Relaxed structures: HfZrS2Se2

A uniaxial stress strained HfZrS2Se2 along [010]. Positive strain is tensile. Indices refer to the conventional cell of the ordered crystal (Cm). On the hexagonal axes of the simpler crystal in which Zr and Hf aren't told apart, [010] is of the type <11-20>. The atoms and the rest of the lattice relaxed, so that the only stress is the imposed one.

HfZrS2Se2 (Cm), relaxed in HSE06+D3 (VASP):
{"group": "Cm", "cell": {"a": 13.905, "b": 3.698, "c": 6.399, "beta": 117.3}, "sites": [["Hf", "2a", 0.4946, 0.5, 0.994], ["S", "2a", 0.3815, 0.5, 0.5525], ["S", "2a", 0.3825, 0, 0.0457], ["Se", "2a", 0.124, 0, 0.4559], ["Se", "2a", 0.1241, 0.5, 0.9588], ["Zr", "2a", 0.4933, 0, 0.493]]}

HfZrS2Se2 (Cm), relaxed in rev-vdW-DF2 (VASP):
{"group": "Cm", "cell": {"a": 13.582, "b": 3.694, "c": 6.392, "beta": 118.06}, "sites": [["Hf", "2a", 0.494, 0.5, 0.9937], ["S", "2a", 0.3759, 0.5, 0.5465], ["S", "2a", 0.377, 0, 0.0398], ["Se", "2a", 0.1301, 0, 0.4621], ["Se", "2a", 0.1301, 0.5, 0.965], ["Zr", "2a", 0.4928, 0, 0.4929]]}

HfZrS2Se2 (Cm), relaxed in optB88-vdW (CP2K):
{"group": "Cm", "cell": {"a": 13.641, "b": 3.712, "c": 6.423, "beta": 118.07}, "sites": [["Hf", "2a", 0.4944, 0.5, 0.9943], ["S", "2a", 0.377, 0.5, 0.5484], ["S", "2a", 0.3782, 0, 0.0403], ["Se", "2a", 0.1291, 0, 0.461], ["Se", "2a", 0.1292, 0.5, 0.9639], ["Zr", "2a", 0.4921, 0, 0.492]]}

HfZrS2Se2 (Cm), +1% uniaxial strain along [010], relaxed in HSE06+D3 (VASP):
{"group": "Cm", "cell": {"a": 13.868, "b": 3.735, "c": 6.386, "beta": 117.13}, "sites": [["Hf", "2a", 0.4945, 0.5, 0.9943], ["S", "2a", 0.3819, 0.5, 0.5527], ["S", "2a", 0.3829, 0, 0.046], ["Se", "2a", 0.1236, 0, 0.4553], ["Se", "2a", 0.1237, 0.5, 0.9582], ["Zr", "2a", 0.4933, 0, 0.4934]]}

HfZrS2Se2 (Cm), +1% uniaxial strain along [010], relaxed in rVV10 (our DFT code):
{"group": "Cm", "cell": {"a": 13.626, "b": 3.785, "c": 6.473, "beta": 118.14}, "sites": [["Hf", "2a", 0.4936, 0.5, 0.9937], ["S", "2a", 0.3768, 0.5, 0.5468], ["S", "2a", 0.3778, 0, 0.0409], ["Se", "2a", 0.1295, 0, 0.4616], ["Se", "2a", 0.1297, 0.5, 0.964], ["Zr", "2a", 0.4925, 0, 0.4929]]}

HfZrS2Se2 (Cm), +1% uniaxial strain along [010], relaxed in r2SCAN+D3(BJ) (our DFT code):
{"group": "Cm", "cell": {"a": 13.618, "b": 3.747, "c": 6.41, "beta": 117.87}, "sites": [["Hf", "2a", 0.4943, 0.5, 0.9942], ["S", "2a", 0.3788, 0.5, 0.5492], ["S", "2a", 0.3798, 0, 0.0425], ["Se", "2a", 0.127, 0, 0.4589], ["Se", "2a", 0.1271, 0.5, 0.9618], ["Zr", "2a", 0.4931, 0, 0.4933]]}

HfZrS2Se2 (Cm), +1% uniaxial strain along [010], relaxed in rev-vdW-DF2 (VASP):
{"group": "Cm", "cell": {"a": 13.537, "b": 3.731, "c": 6.379, "beta": 117.89}, "sites": [["Hf", "2a", 0.4939, 0.5, 0.9939], ["S", "2a", 0.3763, 0.5, 0.5467], ["S", "2a", 0.3774, 0, 0.04], ["Se", "2a", 0.1298, 0, 0.4617], ["Se", "2a", 0.1299, 0.5, 0.9646], ["Zr", "2a", 0.4928, 0, 0.4932]]}

HfZrS2Se2 (Cm), +2% uniaxial strain along [010], relaxed in HSE06+D3 (VASP):
{"group": "Cm", "cell": {"a": 13.823, "b": 3.772, "c": 6.374, "beta": 116.96}, "sites": [["Hf", "2a", 0.4945, 0.5, 0.9945], ["S", "2a", 0.3822, 0.5, 0.553], ["S", "2a", 0.3833, 0, 0.0463], ["Se", "2a", 0.1233, 0, 0.4549], ["Se", "2a", 0.1235, 0.5, 0.9578], ["Zr", "2a", 0.4932, 0, 0.4936]]}

HfZrS2Se2 (Cm), +2% uniaxial strain along [010], relaxed in rVV10 (our DFT code):
{"group": "Cm", "cell": {"a": 13.576, "b": 3.823, "c": 6.459, "beta": 117.97}, "sites": [["Hf", "2a", 0.4936, 0.5, 0.9939], ["S", "2a", 0.3771, 0.5, 0.547], ["S", "2a", 0.3781, 0, 0.0412], ["Se", "2a", 0.1293, 0, 0.4612], ["Se", "2a", 0.1295, 0.5, 0.9636], ["Zr", "2a", 0.4924, 0, 0.4932]]}

HfZrS2Se2 (Cm), +2% uniaxial strain along [010], relaxed in r2SCAN+D3(BJ) (our DFT code):
{"group": "Cm", "cell": {"a": 13.57, "b": 3.784, "c": 6.397, "beta": 117.7}, "sites": [["Hf", "2a", 0.4943, 0.5, 0.9944], ["S", "2a", 0.3791, 0.5, 0.5494], ["S", "2a", 0.3801, 0, 0.0428], ["Se", "2a", 0.1266, 0, 0.4584], ["Se", "2a", 0.1268, 0.5, 0.9614], ["Zr", "2a", 0.493, 0, 0.4935]]}

HfZrS2Se2 (Cm), +2% uniaxial strain along [010], relaxed in rev-vdW-DF2 (VASP):
{"group": "Cm", "cell": {"a": 13.49, "b": 3.768, "c": 6.366, "beta": 117.72}, "sites": [["Hf", "2a", 0.4939, 0.5, 0.9941], ["S", "2a", 0.3766, 0.5, 0.5468], ["S", "2a", 0.3778, 0, 0.0402], ["Se", "2a", 0.1295, 0, 0.4613], ["Se", "2a", 0.1296, 0.5, 0.9642], ["Zr", "2a", 0.4927, 0, 0.4934]]}

HfZrS2Se2 (Cm), +3% uniaxial strain along [010], relaxed in HSE06+D3 (VASP):
{"group": "Cm", "cell": {"a": 13.775, "b": 3.809, "c": 6.361, "beta": 116.77}, "sites": [["Hf", "2a", 0.4944, 0.5, 0.9946], ["S", "2a", 0.3826, 0.5, 0.5533], ["S", "2a", 0.3837, 0, 0.0466], ["Se", "2a", 0.123, 0, 0.4544], ["Se", "2a", 0.1232, 0.5, 0.9573], ["Zr", "2a", 0.4931, 0, 0.4938]]}

HfZrS2Se2 (Cm), +3% uniaxial strain along [010], relaxed in rVV10 (our DFT code):
{"group": "Cm", "cell": {"a": 13.523, "b": 3.86, "c": 6.445, "beta": 117.8}, "sites": [["Hf", "2a", 0.4935, 0.5, 0.9941], ["S", "2a", 0.3774, 0.5, 0.5472], ["S", "2a", 0.3784, 0, 0.0414], ["Se", "2a", 0.129, 0, 0.4607], ["Se", "2a", 0.1293, 0.5, 0.9631], ["Zr", "2a", 0.4923, 0, 0.4935]]}

HfZrS2Se2 (Cm), +3% uniaxial strain along [010], relaxed in r2SCAN+D3(BJ) (our DFT code):
{"group": "Cm", "cell": {"a": 13.52, "b": 3.821, "c": 6.384, "beta": 117.51}, "sites": [["Hf", "2a", 0.4942, 0.5, 0.9945], ["S", "2a", 0.3794, 0.5, 0.5497], ["S", "2a", 0.3805, 0, 0.0431], ["Se", "2a", 0.1264, 0, 0.458], ["Se", "2a", 0.1266, 0.5, 0.9609], ["Zr", "2a", 0.4929, 0, 0.4937]]}

HfZrS2Se2 (Cm), +3% uniaxial strain along [010], relaxed in rev-vdW-DF2 (VASP):
{"group": "Cm", "cell": {"a": 13.442, "b": 3.805, "c": 6.352, "beta": 117.54}, "sites": [["Hf", "2a", 0.4938, 0.5, 0.9943], ["S", "2a", 0.3769, 0.5, 0.547], ["S", "2a", 0.3781, 0, 0.0404], ["Se", "2a", 0.1292, 0, 0.4608], ["Se", "2a", 0.1293, 0.5, 0.9638], ["Zr", "2a", 0.4926, 0, 0.4937]]}

HfZrS2Se2 (Cm), +3% uniaxial strain along [010], relaxed in optB88-vdW (CP2K):
{"group": "Cm", "cell": {"a": 13.484, "b": 3.823, "c": 6.384, "beta": 117.55}, "sites": [["Hf", "2a", 0.4943, 0.5, 0.995], ["S", "2a", 0.3778, 0.5, 0.5491], ["S", "2a", 0.3791, 0, 0.0412], ["Se", "2a", 0.1283, 0, 0.4596], ["Se", "2a", 0.1287, 0.5, 0.9625], ["Zr", "2a", 0.4918, 0, 0.4927]]}

HfZrS2Se2 (Cm), +3% uniaxial strain along [010], other dimensions held, relaxed in HSE06+D3 (VASP):
{"group": "Cm", "cell": {"a": 13.911, "b": 3.809, "c": 6.399, "beta": 117.3}, "sites": [["Hf", "2a", 0.4945, 0.5, 0.9944], ["S", "2a", 0.3835, 0.5, 0.5523], ["S", "2a", 0.3847, 0, 0.0456], ["Se", "2a", 0.122, 0, 0.4556], ["Se", "2a", 0.1222, 0.5, 0.9586], ["Zr", "2a", 0.4931, 0, 0.4935]]}

HfZrS2Se2 (Cm), +3% uniaxial strain along [010], other dimensions held, relaxed in rVV10 (our DFT code):
{"group": "Cm", "cell": {"a": 13.675, "b": 3.86, "c": 6.486, "beta": 118.29}, "sites": [["Hf", "2a", 0.4935, 0.5, 0.9939], ["S", "2a", 0.3785, 0.5, 0.5465], ["S", "2a", 0.3796, 0, 0.0406], ["Se", "2a", 0.1279, 0, 0.4617], ["Se", "2a", 0.1282, 0.5, 0.9641], ["Zr", "2a", 0.4923, 0, 0.4932]]}

HfZrS2Se2 (Cm), +3% uniaxial strain along [010], other dimensions held, relaxed in r2SCAN+D3(BJ) (our DFT code):
{"group": "Cm", "cell": {"a": 13.659, "b": 3.821, "c": 6.423, "beta": 118.04}, "sites": [["Hf", "2a", 0.4942, 0.5, 0.994], ["S", "2a", 0.3804, 0.5, 0.2121], ["S", "2a", 0.3815, 0, 0.7209], ["Se", "2a", 0.1254, 0, 0.7916], ["Se", "2a", 0.1256, 0.5, 0.2892], ["Zr", "2a", 0.4929, 0, 0.4922]]}

HfZrS2Se2 (Cm), +3% uniaxial strain along [010], other dimensions held, relaxed in rev-vdW-DF2 (VASP):
{"group": "Cm", "cell": {"a": 13.582, "b": 3.805, "c": 6.391, "beta": 118.05}, "sites": [["Hf", "2a", 0.4938, 0.5, 0.9941], ["S", "2a", 0.378, 0.5, 0.5463], ["S", "2a", 0.3792, 0, 0.0396], ["Se", "2a", 0.1281, 0, 0.4619], ["Se", "2a", 0.1283, 0.5, 0.9648], ["Zr", "2a", 0.4926, 0, 0.4933]]}
